Relaxed structures: La2CuO4

In La2CuO4, one O atom in 16 (6-fold site) was replaced by N, F or P. All runs used one cell of 28 atoms, in which the atoms and the lattice relaxed.

La2CuO4 (Cmce), relaxed in HSE06:
{"group": "Cmce", "cell": {"a": 5.3, "b": 13.091, "c": 5.491}, "sites": [["Cu", "4a", 0, 0, 0], ["La", "8f", 0, 0.139, 0.4859], ["O", "8e", 0.25, 0.0107, 0.75], ["O", "8f", 0, 0.1868, 0.0612]]}

La2CuO4 (Cmce), relaxed in HSE12:
{"group": "Cmce", "cell": {"a": 5.293, "b": 13.089, "c": 5.468}, "sites": [["Cu", "4a", 0, 0, 0], ["La", "8f", 0, 0.1389, 0.4867], ["O", "8e", 0.25, 0.0101, 0.75], ["O", "8f", 0, 0.1864, 0.0581]]}

N substituting for O (6-fold site) in La2CuO4 (Cmce), 1 in 16, relaxed in r2SCAN:
28
Lattice="2.6586 -6.5956 -0.006 5.3042 -0.0002 5.3743 -5.3299 -0.0001 5.399" pbc="T T T"
O 1.328 -6.509 1.346
O 2.711 -2.442 2.466
Cu -0.009 -6.593 2.697
La 2.658 -4.784 2.748
La 0.002 -1.83 2.659
Cu 2.633 -0.002 2.707
O 0.009 -4.179 2.908
N 1.317 -0.105 4.034
O 3.991 -0.086 4.018
O -1.353 -0.101 4.058
O -2.685 -4.192 5.178
O 2.584 -4.149 5.197
La 5.304 -4.772 5.314
La -0.002 -4.758 5.352
La -2.662 -1.853 5.438
La 2.64 -1.815 5.415
Cu -5.326 0 5.396
Cu 0.007 0 5.368
O 5.306 -2.416 5.543
O -0.075 -2.432 5.61
O -1.33 -6.51 6.721
O 1.314 -6.501 6.731
O 3.961 -6.49 6.737
O 2.637 -2.405 7.903
La -0.029 -1.838 8.036
La 2.626 -4.745 8.109
O 0.034 -4.163 8.264
O 1.307 -0.078 9.423

N substituting for O (6-fold site) in La2CuO4 (Cmce), 1 in 16, relaxed in PBEsol:
28
Lattice="2.6375 -6.515 -0.0041 5.2652 -0.0005 5.3821 -5.2838 -0.0001 5.3999" pbc="T T T"
O 1.32 -6.412 1.348
O 2.691 -2.411 2.434
La 0.001 -1.807 2.648
Cu -0.006 -6.511 2.698
Cu 2.611 -0.005 2.713
La 2.639 -4.728 2.762
O 0.011 -4.13 2.941
N 1.308 -0.12 4.037
O 3.959 -0.103 4.026
O -1.338 -0.116 4.06
O -2.663 -4.141 5.146
O 2.564 -4.097 5.162
La 0.003 -4.706 5.343
La 5.268 -4.716 5.313
La 2.623 -1.792 5.435
Cu -5.281 -0.002 5.398
Cu 0.013 0 5.37
La -2.637 -1.826 5.452
O -0.072 -2.404 5.649
O 5.27 -2.385 5.592
O -1.315 -6.414 6.726
O 1.308 -6.405 6.737
O 3.934 -6.394 6.745
O 2.622 -2.377 7.871
La -0.023 -1.81 8.031
La 2.606 -4.692 8.129
O 0.044 -4.109 8.314
O 1.303 -0.094 9.432

N substituting for O (6-fold site) in La2CuO4 (Cmce), 1 in 16, relaxed in HSE06:
28
Lattice="2.646 -6.5828 -0.0066 5.2766 -0.0007 5.4052 -5.3056 0 5.4334" pbc="T T T"
O 1.321 -6.469 1.353
O 2.704 -2.451 2.419
Cu -0.009 -6.581 2.712
La -0.002 -1.833 2.659
Cu 2.62 0 2.723
La 2.642 -4.773 2.782
O 0.014 -4.155 2.993
O 3.968 -0.125 4.042
O -1.346 -0.141 4.083
N 1.309 -0.115 4.058
O -2.677 -4.164 5.144
O 2.562 -4.129 5.157
La 5.28 -4.761 5.329
Cu 2.65 -6.581 5.393
La -0.002 -4.744 5.366
Cu -5.302 -0.001 5.432
La -2.649 -1.854 5.492
La 2.626 -1.818 5.461
O -0.077 -2.442 5.707
O 5.274 -2.429 5.651
O -1.328 -6.463 6.764
O 1.305 -6.461 6.771
O 3.941 -6.446 6.776
O 2.626 -2.419 7.872
La -0.034 -1.838 8.067
La 2.606 -4.731 8.173
O 0.04 -4.139 8.384
O 1.298 -0.104 9.48

F substituting for O (6-fold site) in La2CuO4 (Cmce), 1 in 16, relaxed in r2SCAN:
28
Lattice="2.6649 -6.5436 0.0008 5.3262 -0.0021 5.588 -5.3218 0.0027 5.5838" pbc="T T T"
O 1.33 -6.416 1.397
O 2.622 -2.419 2.42
La -0.05 -1.83 2.669
Cu 0.013 -6.533 2.787
La 2.635 -4.673 2.827
O 0.011 -4.091 3.142
F 1.333 -0.247 4.194
O -1.291 -0.144 4.175
O 3.946 -0.147 4.209
O -2.662 -4.054 5.247
O 2.75 -4.134 5.183
La -0.006 -4.731 5.494
La 5.35 -4.712 5.529
Cu 2.631 -6.487 5.634
Cu 7.975 -6.543 5.596
La 2.699 -1.872 5.716
La -2.662 -1.77 5.659
O 0.076 -2.467 5.964
O 5.307 -2.458 5.958
O -1.342 -6.373 6.997
O 4.01 -6.405 6.968
O 1.336 -6.35 6.983
O 2.711 -2.501 8.007
Cu 0.037 -6.497 8.33
La -0.004 -1.813 8.297
La 2.684 -4.771 8.496
O -0.064 -4.095 8.771
O 1.326 -0.157 9.77

F substituting for O (6-fold site) in La2CuO4 (Cmce), 1 in 16, relaxed in PBEsol:
28
Lattice="2.6375 -6.4816 0.0004 5.2645 -0.0045 5.5887 -5.2607 0.0055 5.5851" pbc="T T T"
O 1.318 -6.351 1.393
O 2.595 -2.4 2.393
La -0.045 -1.808 2.654
Cu 0.019 -6.47 2.789
La 2.606 -4.63 2.834
O 0.011 -4.048 3.163
F 1.323 -0.29 4.199
O 3.902 -0.152 4.208
O -1.266 -0.147 4.169
O 2.711 -4.098 5.171
O -2.641 -4.011 5.225
La -0.002 -4.687 5.488
La 5.297 -4.671 5.519
Cu 7.889 -6.482 5.592
Cu 2.608 -6.403 5.633
La 2.671 -1.854 5.732
La -2.619 -1.748 5.666
O 0.062 -2.448 5.995
O 5.237 -2.439 5.969
O -1.323 -6.303 6.994
O 1.326 -6.276 6.985
O 3.968 -6.341 6.975
O 2.685 -2.481 7.995
Cu 0.038 -6.41 8.333
La -0.013 -1.793 8.293
La 2.666 -4.728 8.506
O -0.085 -4.061 8.79
O 1.315 -0.164 9.774

F substituting for O (6-fold site) in La2CuO4 (Cmce), 1 in 16, relaxed in HSE06:
28
Lattice="2.6994 -6.4814 0.005 5.4003 -0.0036 5.6409 -5.3916 -0.0014 5.6326" pbc="T T T"
O 3.948 -6.303 1.456
O 2.892 -2.426 2.368
La -0.145 -1.809 2.687
La 2.584 -4.629 2.868
O 0.218 -4.013 3.242
F 1.289 -0.305 4.228
O -1.387 -0.168 4.23
O 3.941 -0.166 4.276
O 2.982 -4.081 5.14
O -2.531 -3.988 5.233
La -0.107 -4.686 5.524
La 5.353 -4.666 5.569
Cu 2.606 -6.416 5.694
La -2.798 -1.748 5.727
Cu 5.315 -0.004 5.658
La 2.67 -1.869 5.784
O 0.274 -2.488 6.088
O 5.557 -2.453 6.08
O 1.267 -6.259 7.011
O 6.665 -6.349 7.042
O 3.984 -6.316 7.075
O 2.943 -2.523 8.003
La -0.09 -1.8 8.349
Cu -0.021 -6.445 8.406
Cu 5.342 -6.465 8.456
La 2.597 -4.735 8.6
O 0.184 -4.024 8.919
O 1.274 -0.163 9.841

P substituting for O (6-fold site) in La2CuO4 (Cmce), 1 in 16, relaxed in r2SCAN:
28
Lattice="2.5888 -6.719 -0.0123 5.1405 -0.0057 6.0194 -5.0703 0.0529 5.9524" pbc="T T T"
O 3.745 -6.538 1.476
O 2.572 -2.55 2.358
La 0.031 -2.068 2.512
Cu 4.988 -6.645 2.923
Cu 0.162 -6.687 2.972
La 2.549 -4.744 2.998
O 0.123 -4.27 3.359
O -0.776 -0.363 4.171
O 3.759 -0.137 4.45
P 0.883 -0.32 4.577
O -3.575 -0.112 4.629
O 2.423 -4.205 5.488
O -2.44 -4.04 5.458
La 5.372 -4.766 5.768
La 0.001 -4.775 5.891
Cu 5.122 -0.102 5.98
La -2.261 -1.729 6.074
O 5.147 -2.509 6.249
La 2.475 -1.942 6.314
Cu 2.861 -5.96 6.395
O 0.012 -2.58 6.677
O 6.309 -6.585 7.29
O 1.234 -6.33 7.44
O 1.181 -0.034 7.895
O 2.735 -2.674 8.495
La -0.016 -1.839 9.005
La 2.67 -4.898 9.197
O 0.079 -4.11 9.486

P substituting for O (6-fold site) in La2CuO4 (Cmce), 1 in 16, relaxed in PBEsol:
28
Lattice="2.5563 -6.6647 -0.0054 5.0792 -0.0106 5.9971 -5.0076 0.046 5.9283" pbc="T T T"
O 3.673 -6.468 1.498
O 2.545 -2.538 2.347
La 0.04 -2.05 2.507
Cu 4.929 -6.58 2.921
Cu 0.167 -6.632 2.971
La 2.517 -4.717 3.007
O 0.118 -4.233 3.37
O -0.771 -0.373 4.157
O 3.705 -0.145 4.435
P 0.893 -0.333 4.566
O -3.528 -0.104 4.614
O -2.401 -4.004 5.425
O 2.406 -4.177 5.468
La 5.318 -4.728 5.743
La -0.004 -4.742 5.87
La -2.238 -1.715 6.05
Cu 5.054 -0.118 5.954
O 5.106 -2.484 6.23
La 2.449 -1.928 6.307
Cu 2.83 -5.906 6.377
O 0.021 -2.556 6.648
O 6.208 -6.529 7.254
O 1.208 -6.316 7.396
O 1.156 -0.052 7.871
O 2.711 -2.667 8.464
La -0.033 -1.838 8.96
La 2.65 -4.871 9.17
O 0.077 -4.095 9.444

P substituting for O (6-fold site) in La2CuO4 (Cmce), 1 in 16, relaxed in HSE06:
28
Lattice="2.59 -6.7814 -0.1219 5.1534 0.0963 6.1597 -5.0379 0.1637 6.0536" pbc="T T T"
O 3.589 -6.291 1.708
O 2.542 -2.522 2.284
La 0.074 -2.023 2.486
Cu 4.983 -6.6 2.856
Cu -2.349 0.042 2.966
La 2.573 -4.613 3.223
O 0.146 -4.193 3.464
O -0.676 -0.319 4.139
P 0.908 -0.305 4.648
O -3.459 0.064 4.855
O -2.394 -4.03 5.428
O 2.424 -4.135 5.619
La 5.459 -4.704 5.781
La 0.012 -4.752 6.016
La -2.246 -1.706 6.057
Cu 5.193 -0.053 6.144
Cu 2.91 -5.969 6.4
O 5.323 -2.45 6.407
La 2.483 -1.919 6.453
O 0.063 -2.482 6.757
O 1.128 -6.517 7.292
O 3.658 0.057 7.269
O 3.749 -6.597 8.059
O 2.863 -2.596 8.586
La -0.157 -1.626 8.985
La 2.912 -4.779 9.369
O -0.086 -3.846 9.715
O -1.301 0.18 10.381
